Relaxed structures: WMo2

In WMo2, every Mo atom was replaced by Si, Co, Nb or Ta. Each began in the structure of WMo2, and the atoms and the lattice relaxed within its symmetry.

WSi2 (P6/mmm), unstable to distortion according to a learned potential, relaxed in LDA:
{"group": "P6/mmm", "cell": {"a": 4.276, "c": 2.559}, "sites": [["Si", "2d", "1/3", "2/3", 0.5], ["W", "1a", 0, 0, 0]]}

WCo2 (P-3m1), spin-polarized, unstable to distortion according to a learned potential, relaxed in LDA:
{"group": "P-3m1", "cell": {"a": 4.007, "c": 2.529}, "sites": [["Co", "2d", "1/3", "2/3", 0.7067], ["W", "1a", 0, 0, 0]]}

WNb2 (P-3m1), relaxed in LDA:
{"group": "P-3m1", "cell": {"a": 4.534, "c": 2.766}, "sites": [["Nb", "2d", "1/3", "2/3", 0.664], ["W", "1a", 0, 0, 0]]}

WTa2 (P-3m1), relaxed in LDA:
{"group": "P-3m1", "cell": {"a": 4.517, "c": 2.798}, "sites": [["Ta", "2d", "1/3", "2/3", 0.6773], ["W", "1a", 0, 0, 0]]}

WCo2 (P-3m1), held on the lattice of WMo2, spin-polarized, relaxed in LDA:
{"group": "P-3m1", "cell": {"a": 4.412, "c": 2.7}, "sites": [["Co", "2d", "1/3", "2/3", 0.7384], ["W", "1a", 0, 0, 0]]}
